Trigonal NaAgPbCdCl6 from first principles

NaAgPbCdCl6 was derived from Na2PbCdCl6 (R3) by replacing 50% of the Na by Ag in an ordered pattern.

Our DFT code relaxed the cell in r2SCAN, with our DFT code's soft PAW datasets, plane waves to 500 eV, Gaussian smearing of 0.02 eV. That geometry also served for the hybrid HSE06 (our DFT code). A copy was also relaxed with PBEsol (our DFT code).

Computing times, on virtual CPUs of a shared AMD EPYC server
Method | k-points | One run
r2SCAN (our DFT code) | 5×5×5 | 80 s on 1 CPU
PBEsol (our DFT code) | 5×5×5 | 39 s on 1 CPU
r2SCAN+D3(BJ) (GPAW) | 5×5×5 | not given
HSE06 (our DFT code) | 3×3×3 | 51 s on 1 CPU
DD-RSH-CAM+SOC (our DFT code) | 3×3×3 | 4.2 min on 4 CPUs
HSE06+BSE (VASP) | 4×4×4 | not given
One run is the wall time to compute the 10-atom cell from scratch, at fixed geometry with those k-points, plus any analysis of its bands, orbitals and charges, which differs between methods. One run of DD-RSH-CAM+SOC (our DFT code) leaves out the run for its permittivity. The time of a method with +BSE in its name includes its semilocal bands and screening, but not the run whose gap it borrows.

Spin-orbit coupling is left out of the properties listed below, though the crystal holds Pb.

data_NaAgPbCdCl6
_symmetry_space_group_name_H-M 'R3'
_symmetry_Int_Tables_number 146
_cell_length_a 6.98
_cell_length_b 6.98
_cell_length_c 18.7
_cell_angle_alpha 90
_cell_angle_beta 90
_cell_angle_gamma 120
loop_
_atom_site_label
_atom_site_fract_x
_atom_site_fract_y
_atom_site_fract_z
Ag1 0 0 0.0001
Na1 0 0 0.4962
Cl1 0.0312 0.6532 0.2696
Cl2 0.3296 0.0184 0.0969
Cd1 0 0 0.6955
Pb1 0 0 0.1988

Property | Method and value
Band gap (eV) | r2SCAN gives 3.49, HSE06 gives 4.39, PBEsol gives 2.88
Formation energy (eV/atom) | r2SCAN gives −1.358, PBEsol gives −1.141
Volume per atom (Å³) | r2SCAN gives 26.30, PBEsol gives 25.58
Mean static permittivity | r2SCAN gives 11.0, PBEsol gives 11.4
Bulk modulus (GPa) | PBEsol gives 34
Harmonic-mean electron mass (m_e) | PBEsol gives 0.955

In r2SCAN the gap is indirect; the valence edge is mainly Ag d and Cl p; the conduction edge is mainly Pb p and Cd s. The machine-learned potential SevenNet-l3i5 has no result, as it relaxes the crystal to another structure. Excitons were added by the Bethe-Salpeter equation (HSE06+BSE, in VASP), on r2SCAN bands moved rigidly to the gap of HSE06. In tests, such excitons' binding energies lay 10 to 90% above those of published calculations. The ions are held still. In a polar crystal their screening weakens the real binding, at times severalfold if it is well under 1 eV. The equation's k-mesh and limited bands can put its refractive index 5% off, or 10% near the absorption edge. HSE06's gap is often 1 to 3 eV too narrow in a wide-gap crystal, and about 1 eV in a thin film, which puts the excitons too low by as much, and an index up to 15% too high. In HSE06+BSE, the lowest direct exciton's binding energy is 0.95 eV, the lowest bright exciton's energy is 3.51 eV and the mean refractive index at 589 nm is 2.07. The binding energy counts from the smallest direct gap, and that exciton is bright.

At 0 K, r2SCAN finds no imaginary vibration at the zone centre.